Relaxed structures: PbCdTe2

The amount of Al in PbCdTe2 was varied, by putting it in place of one Cd atom in cells of 28 and 16 atoms. In each cell the atoms and the lattice relaxed.

Al substituting for Cd in PbCdTe2 (R-3m), 14.3% Al, relaxed in PBE:
{"group": "R-3", "cell": {"a": 11.825, "c": 21.944}, "sites": [["Al", "3a", 0, 0, 0], ["Cd", "18f", 0.0477, 0.2378, 0.6664], ["Pb", "3b", 0, 0, 0.5], ["Pb", "18f", 0.0469, 0.2377, 0.1667], ["Te", "6c", 0, 0, 0.2583], ["Te", "18f", 0.0384, 0.2201, 0.9264], ["Te", "18f", 0.048, 0.2399, 0.4099]]}

Al substituting for Cd in PbCdTe2 (R-3m), 25% Al, relaxed in PBE:
{"group": "R-3m", "cell": {"a": 8.878, "c": 22.051}, "sites": [["Al", "3a", 0, 0, 0], ["Cd", "9e", 0, 0.5, 0], ["Pb", "3b", 0, 0, 0.5], ["Pb", "9d", 0, 0.5, 0.5], ["Te", "6c", 0, 0, 0.2576], ["Te", "18h", 0.0105, 0.5052, 0.7409]]}
